Relaxed structures: PbSnSe2

In PbSnSe2, one Se atom in 16 (next to 6 Pb) was replaced by Cl or Br. All runs used one cell of 32 atoms, in which the atoms and the lattice relaxed.

PbSnSe2 (R-3m), relaxed in r2SCAN (our DFT code):
{"group": "R-3m", "cell": {"a": 4.312, "c": 42.295}, "sites": [["Pb", "6c", 0, 0, 0.1239], ["Se", "3a", 0, 0, 0], ["Se", "3b", 0, 0, 0.5], ["Se", "6c", 0, 0, 0.2525], ["Sn", "6c", 0, 0, 0.3739]]}

PbSnSe2 (R-3m), relaxed in PBEsol (our DFT code):
{"group": "R-3m", "cell": {"a": 4.254, "c": 41.745}, "sites": [["Pb", "6c", 0, 0, 0.1239], ["Se", "3a", 0, 0, 0], ["Se", "3b", 0, 0, 0.5], ["Se", "6c", 0, 0, 0.2527], ["Sn", "6c", 0, 0, 0.3738]]}

PbSnSe2 (R-3m), relaxed in r2SCAN+rVV10 (our DFT code):
{"group": "R-3m", "cell": {"a": 4.284, "c": 41.991}, "sites": [["Pb", "6c", 0, 0, 0.1239], ["Se", "3a", 0, 0, 0], ["Se", "3b", 0, 0, 0.5], ["Se", "6c", 0, 0, 0.2526], ["Sn", "6c", 0, 0, 0.3738]]}

PbSnSe2 (R-3m), relaxed in HSE06 (our DFT code):
{"group": "R-3m", "cell": {"a": 4.308, "c": 42.27}, "sites": [["Pb", "6c", 0, 0, 0.1239], ["Se", "3a", 0, 0, 0], ["Se", "3b", 0, 0, 0.5], ["Se", "6c", 0, 0, 0.2524], ["Sn", "6c", 0, 0, 0.3739]]}

PbSnSe2 (R-3m), relaxed in LDA (CP2K):
{"group": "R-3m", "cell": {"a": 4.202, "c": 41.239}, "sites": [["Pb", "6c", 0, 0, 0.1242], ["Se", "3a", 0, 0, 0], ["Se", "3b", 0, 0, 0.5], ["Se", "6c", 0, 0, 0.252], ["Sn", "6c", 0, 0, 0.3742]]}

Cl substituting for Se (next to 6 Pb) in PbSnSe2 (R-3m), 1 in 16, relaxed in r2SCAN (our DFT code) (doubtful):
{"group": "R-3m", "cell": {"a": 8.636, "c": 42.359}, "sites": [["Cl", "3b", 0, 0, 0.5], ["Pb", "6c", 0, 0, 0.1241], ["Pb", "18h", 0.0078, 0.5039, 0.8774], ["Se", "3a", 0, 0, 0], ["Se", "6c", 0, 0, 0.2511], ["Se", "9d", 0, 0.5, 0.5], ["Se", "9e", 0, 0.5, 0], ["Se", "18h", 0.0009, 0.5004, 0.7472], ["Sn", "6c", 0, 0, 0.3738], ["Sn", "18h", 0.003, 0.5015, 0.6266]]}

Cl substituting for Se (next to 6 Pb) in PbSnSe2 (R-3m), 1 in 16, relaxed in PBEsol (our DFT code):
{"group": "R-3m", "cell": {"a": 8.506, "c": 42.04}, "sites": [["Cl", "3a", 0, 0, 0], ["Pb", "6c", 0, 0, 0.376], ["Pb", "18h", 0.0068, 0.5034, 0.3772], ["Se", "3b", 0, 0, 0.5], ["Se", "6c", 0, 0, 0.2484], ["Se", "9d", 0, 0.5, 0.5], ["Se", "9e", 0, 0.5, 0], ["Se", "18h", 0.0006, 0.5003, 0.2472], ["Sn", "6c", 0, 0, 0.1262], ["Sn", "18h", 0.0024, 0.5012, 0.1265]]}

Cl substituting for Se (next to 6 Pb) in PbSnSe2 (R-3m), 1 in 16, relaxed in r2SCAN+rVV10 (our DFT code):
{"group": "R-3m", "cell": {"a": 8.581, "c": 42.126}, "sites": [["Cl", "3a", 0, 0, 0], ["Pb", "6c", 0, 0, 0.376], ["Pb", "18h", 0.007, 0.5035, 0.3773], ["Se", "3b", 0, 0, 0.5], ["Se", "6c", 0, 0, 0.2488], ["Se", "9d", 0, 0.5, 0.5], ["Se", "9e", 0, 0.5, 0], ["Se", "18h", 0.0008, 0.5004, 0.2471], ["Sn", "6c", 0, 0, 0.1262], ["Sn", "18h", 0.0026, 0.5013, 0.1265]]}

Cl substituting for Se (next to 6 Pb) in PbSnSe2 (R-3m), 1 in 16, relaxed in HSE06 (our DFT code):
{"group": "R-3m", "cell": {"a": 8.631, "c": 42.32}, "sites": [["Cl", "3a", 0, 0, 0], ["Pb", "6c", 0, 0, 0.376], ["Pb", "18h", 0.0082, 0.5041, 0.3774], ["Se", "3b", 0, 0, 0.5], ["Se", "6c", 0, 0, 0.249], ["Se", "9d", 0, 0.5, 0.5], ["Se", "9e", 0, 0.5, 0], ["Se", "18h", 0.0008, 0.5004, 0.2473], ["Sn", "6c", 0, 0, 0.1263], ["Sn", "18h", 0.0031, 0.5016, 0.1266]]}

Cl substituting for Se (next to 6 Pb) in PbSnSe2 (R-3m), 1 in 16, relaxed in LDA (CP2K):
{"group": "R-3m", "cell": {"a": 8.415, "c": 41.418}, "sites": [["Cl", "3a", 0, 0, 0], ["Pb", "6c", 0, 0, 0.3756], ["Pb", "18h", 0.0065, 0.5032, 0.3767], ["Se", "3b", 0, 0, 0.5], ["Se", "6c", 0, 0, 0.2492], ["Se", "9d", 0, 0.5, 0.5], ["Se", "9e", 0, 0.5, 0], ["Se", "18h", 0.0005, 0.5003, 0.2479], ["Sn", "6c", 0, 0, 0.1258], ["Sn", "18h", 0.0022, 0.5011, 0.1261]]}

Br substituting for Se (next to 6 Pb) in PbSnSe2 (R-3m), 1 in 16, relaxed in r2SCAN (our DFT code):
{"group": "R-3m", "cell": {"a": 8.649, "c": 42.482}, "sites": [["Br", "3b", 0, 0, 0.5], ["Pb", "6c", 0, 0, 0.1243], ["Pb", "18h", 0.0125, 0.5063, 0.8782], ["Se", "3a", 0, 0, 0], ["Se", "6c", 0, 0, 0.2526], ["Se", "9d", 0, 0.5, 0.5], ["Se", "9e", 0, 0.5, 0], ["Se", "18h", 0.0008, 0.5004, 0.7471], ["Sn", "6c", 0, 0, 0.3739], ["Sn", "18h", 0.0038, 0.5019, 0.6268]]}

Br substituting for Se (next to 6 Pb) in PbSnSe2 (R-3m), 1 in 16, relaxed in PBEsol (our DFT code):
{"group": "R-3m", "cell": {"a": 8.527, "c": 42.08}, "sites": [["Br", "3b", 0, 0, 0.5], ["Pb", "6c", 0, 0, 0.1241], ["Pb", "18h", 0.0118, 0.5059, 0.878], ["Se", "3a", 0, 0, 0], ["Se", "6c", 0, 0, 0.2531], ["Se", "9d", 0, 0.5, 0.5], ["Se", "9e", 0, 0.5, 0], ["Se", "18h", 0.0007, 0.5003, 0.7472], ["Sn", "6c", 0, 0, 0.3739], ["Sn", "18h", 0.0034, 0.5017, 0.6268]]}

Br substituting for Se (next to 6 Pb) in PbSnSe2 (R-3m), 1 in 16, relaxed in r2SCAN+rVV10 (our DFT code):
{"group": "R-3m", "cell": {"a": 8.599, "c": 42.202}, "sites": [["Br", "3b", 0, 0, 0.5], ["Pb", "6c", 0, 0, 0.1242], ["Pb", "18h", 0.012, 0.506, 0.8781], ["Se", "3a", 0, 0, 0], ["Se", "6c", 0, 0, 0.2528], ["Se", "9d", 0, 0.5, 0.5], ["Se", "9e", 0, 0.5, 0], ["Se", "18h", 0.0007, 0.5004, 0.7471], ["Sn", "6c", 0, 0, 0.3739], ["Sn", "18h", 0.0035, 0.5018, 0.6268]]}

Br substituting for Se (next to 6 Pb) in PbSnSe2 (R-3m), 1 in 16, relaxed in HSE06 (our DFT code):
{"group": "R-3m", "cell": {"a": 8.637, "c": 42.493}, "sites": [["Br", "3b", 0, 0, 0.5], ["Pb", "6c", 0, 0, 0.1242], ["Pb", "18h", 0.0125, 0.5062, 0.8781], ["Se", "3a", 0, 0, 0], ["Se", "6c", 0, 0, 0.2524], ["Se", "9d", 0, 0.5, 0.5], ["Se", "9e", 0, 0.5, 0], ["Se", "18h", 0.0008, 0.5004, 0.7473], ["Sn", "6c", 0, 0, 0.3739], ["Sn", "18h", 0.0038, 0.5019, 0.6268]]}

Br substituting for Se (next to 6 Pb) in PbSnSe2 (R-3m), 1 in 16, relaxed in LDA (CP2K):
{"group": "R-3m", "cell": {"a": 8.43, "c": 41.535}, "sites": [["Br", "3b", 0, 0, 0.5], ["Pb", "6c", 0, 0, 0.1245], ["Pb", "18h", 0.0118, 0.5059, 0.8776], ["Se", "3a", 0, 0, 0], ["Se", "6c", 0, 0, 0.2523], ["Se", "9d", 0, 0.5, 0.5], ["Se", "9e", 0, 0.5, 0], ["Se", "18h", 0.0007, 0.5003, 0.7478], ["Sn", "6c", 0, 0, 0.3743], ["Sn", "18h", 0.0033, 0.5017, 0.6264]]}
